Pd3NiS4 (P42/m)

The starting structure is a calculated one, made by putting other elements into a structure from the Materials Project or the Crystallography Open Database and relaxing it with the learned potential PET-OMat.

Method
Structure relaxed by r2SCAN in the program VASP. Also run on that structure: the hybrid HSE06 (VASP). Relaxed separately: PBEsol (VASP) and the machine-learned potential MACE-MPA-0.

Computing times, on virtual CPUs of a shared Intel Xeon server
Method | k-points | One run
r2SCAN (VASP) | 6×6×5 | not given
r2SCAN (GPAW) | 6×6×5 | 77 min on 8 CPUs
PBEsol (VASP) | 6×6×5 | not given
HSE06 (VASP) | 3×3×3 | not given
MACE-MPA-0 | n/a | under 1 s on 1 CPU
PBEsol+DMFT (w2dynamics) | 6×6×6 | not given
One run is the wall time to compute the 16-atom cell from scratch, at fixed geometry with those k-points, plus any analysis of its bands, orbitals and charges, which differs between methods. DMFT's k-points and times are for primitive cells, which can have fewer atoms, and one run covers its bands and all the iterations of its loop.

The properties listed below are for a state with no moment on Ni. The formation energy's elemental references include the S8 molecule.

Structure
Tetragonal, P42/m (No. 84), with a = 6.396 Å, c = 6.543 Å
S 8k (0.180, 0.320, 0.224)
Ni 2c (0, 1/2, 0)
Pd 2e (0, 0, 1/4), 4j (0.459, 0.258, 0)

Ni has 4 S at 2.19 Å; Pd has 4 S at 2.34 to 2.36 Å.

Properties
Property | r2SCAN | HSE06 | PBEsol | MACE-MPA-0
Band gap (eV) | 0.25 | 1.05 | 0.12 | n/a
Formation energy (eV/atom) | −0.495 | n/a | −0.446 | −0.369
Volume per atom (Å³) | 16.73 | n/a | 16.24 | 17.36
Bulk modulus (GPa) | n/a | n/a | n/a | 111

Dynamical mean-field theory (PBEsol+DMFT in w2dynamics; U = 8.5 eV and J = 0.93 eV on Ni d; U = 5.1 eV and J = 0.7 eV on Pd d; a static U of 3 eV on S p) describes the paramagnet at 600 K. Such results depend on U and J, and some true Mott insulators stay metals. The paramagnet is a semimetal, or has a gap too narrow to survive at this temperature. It has no large unscreened d moment.

Stability
At 0 K, MACE-MPA-0 finds no imaginary vibration at the zone centre.